Cs4BaSr3Bi4 (I-42m)

This crystal was modelled from CsSrBi (P4/nmm) by replacing 25% of the Sr by Ba in an ordered pattern.

How was it computed?
We optimised the atoms and lattice with plane-wave HSE06, keeping the symmetry. For comparison we relaxed it with r2SCAN, the hybrid PBE0+SOC and the machine-learned potential PET-OMAD-S.

Computing times, on virtual CPUs of a shared AMD EPYC server
Method | k-points | One run
HSE06 | 4×4×4 | 66 s on 8 CPUs
r2SCAN | 4×4×4 | 86 s on 2 CPUs
PBE0+SOC | 2×2×2 | 2 min on 6 CPUs
PET-OMAD-S | n/a | under 1 s on 1 CPU
One run is the wall time to compute the 12-atom cell from scratch, at fixed geometry with those k-points, plus any analysis of its bands, orbitals and charges, which differs between methods. Semilocal runs correct the energies, forces and stresses of PBE0+SOC for a coarse k-mesh, and a single run's time leaves them out.

PBE0 is a global hybrid on PBE. PBE0 typically makes a semiconductor's gap 0.5 eV too wide.

Where are the atoms?
data_Cs4BaSr3Bi4
_symmetry_space_group_name_H-M 'I-42m'
_symmetry_Int_Tables_number 121
_cell_length_a 8.307
_cell_length_b 8.307
_cell_length_c 18.09
_cell_angle_alpha 90
_cell_angle_beta 90
_cell_angle_gamma 90
loop_
_atom_site_label
_atom_site_fract_x
_atom_site_fract_y
_atom_site_fract_z
Ba1 0 0 0
Sr1 0 0 0.5
Sr2 0 0.5 0
Cs1 0.2414 0.2414 0.315
Bi1 0.2557 0.2557 0.0988

What does the calculation predict?
Property | HSE06 | r2SCAN | PBE0+SOC | PET-OMAD-S
Band gap (eV) | 1.18 | 1.10 | 1.40 | n/a
Formation energy (eV/atom) | −0.825 | −0.906 | n/a | −0.728
Volume per atom (Å³) | 52.01 | 51.92 | 51.99 | 49.71
Bulk modulus (GPa) | n/a | n/a | 13 | 13
Harmonic-mean electron mass (m_e) | n/a | 0.202 | n/a | n/a
Harmonic-mean hole mass (m_e) | n/a | 1.09 | n/a | n/a

In HSE06 the gap is nearly direct in this ordered cell. PBEsol in a DFT program disagrees on the band gap, giving 0.70 eV.

What is known of its stability?
At 0 K, HSE06 finds no imaginary vibration at the zone centre. Its HSE06 energy of mixing from CsSrBi and CsBaBi in the P4/nmm structure is +3 meV/atom.